Relaxed structures: AgZn5

Biaxial strain was applied to AgZn5 in the (001) plane. Positive strain is tensile. The atoms and the rest of the lattice relaxed, so that the only stress is the imposed one.

AgZn5 (Cmmm), -2.4% biaxial strain in the (001) plane, relaxed in r2SCAN (VASP):
{"group": "Cmmm", "cell": {"a": 3.777, "b": 11.545, "c": 3.959}, "sites": [["Ag", "2a", 0, 0, 0], ["Zn", "2c", 0, 0.5, 0.5], ["Zn", "4i", 0, 0.3296, 0], ["Zn", "4j", 0, 0.1704, 0.5]]}

AgZn5 (Cmmm), -2.4% biaxial strain in the (001) plane, relaxed in PBEsol (GPAW):
{"group": "Cmmm", "cell": {"a": 3.745, "b": 11.466, "c": 3.928}, "sites": [["Ag", "2a", 0, 0, 0], ["Zn", "2c", 0, 0.5, 0.5], ["Zn", "4i", 0, 0.33, 0], ["Zn", "4j", 0, 0.1703, 0.5]]}

AgZn5 (Cmmm), -1.2% biaxial strain in the (001) plane, relaxed in r2SCAN (VASP):
{"group": "Cmmm", "cell": {"a": 3.823, "b": 11.687, "c": 3.885}, "sites": [["Ag", "2a", 0, 0, 0], ["Zn", "2c", 0, 0.5, 0.5], ["Zn", "4i", 0, 0.3301, 0], ["Zn", "4j", 0, 0.171, 0.5]]}

AgZn5 (Cmmm), -1.2% biaxial strain in the (001) plane, relaxed in PBEsol (GPAW):
{"group": "Cmmm", "cell": {"a": 3.791, "b": 11.607, "c": 3.861}, "sites": [["Ag", "2a", 0, 0, 0], ["Zn", "2c", 0, 0.5, 0.5], ["Zn", "4i", 0, 0.3305, 0], ["Zn", "4j", 0, 0.1709, 0.5]]}

AgZn5 (Cmmm), +1.2% biaxial strain in the (001) plane, relaxed in r2SCAN (VASP):
{"group": "Cmmm", "cell": {"a": 3.916, "b": 11.971, "c": 3.794}, "sites": [["Ag", "2a", 0, 0, 0], ["Zn", "2c", 0, 0.5, 0.5], ["Zn", "4i", 0, 0.3306, 0], ["Zn", "4j", 0, 0.1718, 0.5]]}

AgZn5 (Cmmm), +1.2% biaxial strain in the (001) plane, relaxed in PBEsol (GPAW):
{"group": "Cmmm", "cell": {"a": 3.884, "b": 11.889, "c": 3.762}, "sites": [["Ag", "2a", 0, 0, 0], ["Zn", "2c", 0, 0.5, 0.5], ["Zn", "4i", 0, 0.3313, 0], ["Zn", "4j", 0, 0.1718, 0.5]]}

AgZn5 (Cmmm), +2.4% biaxial strain in the (001) plane, relaxed in r2SCAN (VASP):
{"group": "Cmmm", "cell": {"a": 3.962, "b": 12.113, "c": 3.709}, "sites": [["Ag", "2a", 0, 0, 0], ["Zn", "2c", 0, 0.5, 0.5], ["Zn", "4i", 0, 0.3319, 0], ["Zn", "4j", 0, 0.1722, 0.5]]}

AgZn5 (Cmmm), +2.4% biaxial strain in the (001) plane, relaxed in PBEsol (GPAW):
{"group": "Cmmm", "cell": {"a": 3.93, "b": 12.03, "c": 3.684}, "sites": [["Ag", "2a", 0, 0, 0], ["Zn", "2c", 0, 0.5, 0.5], ["Zn", "4i", 0, 0.3323, 0], ["Zn", "4j", 0, 0.1721, 0.5]]}

AgZn5 (Cmmm), +2.4% biaxial strain in the (001) plane, other dimensions held, relaxed in r2SCAN (VASP):
{"group": "Cmmm", "cell": {"a": 3.962, "b": 12.113, "c": 3.839}, "sites": [["Ag", "2a", 0, 0, 0], ["Zn", "2c", 0, 0.5, 0.5], ["Zn", "4i", 0, 0.3307, 0], ["Zn", "4j", 0, 0.1718, 0.5]]}

AgZn5 (Cmmm), +2.4% biaxial strain in the (001) plane, other dimensions held, relaxed in PBEsol (GPAW):
{"group": "Cmmm", "cell": {"a": 3.93, "b": 12.03, "c": 3.813}, "sites": [["Ag", "2a", 0, 0, 0], ["Zn", "2c", 0, 0.5, 0.5], ["Zn", "4i", 0, 0.3315, 0], ["Zn", "4j", 0, 0.1718, 0.5]]}
